Relaxed structures: WAg

In WAg, every Ag atom was replaced by Cu, Ir or Au. Each began in the structure of WAg, and the atoms and the lattice relaxed within its symmetry.

WIr (Pm-3m), unstable to distortion according to a learned potential, relaxed in PBEsol (GPAW):
{"group": "Pm-3m", "cell": {"a": 3.121}, "sites": [["Ir", "1a", 0, 0, 0], ["W", "1b", 0.5, 0.5, 0.5]]}

WIr (Pm-3m), held on the lattice of WAg, relaxed in PBEsol (GPAW):
{"group": "Pm-3m", "cell": {"a": 3.175}, "sites": [["Ir", "1a", 0, 0, 0], ["W", "1b", 0.5, 0.5, 0.5]]}
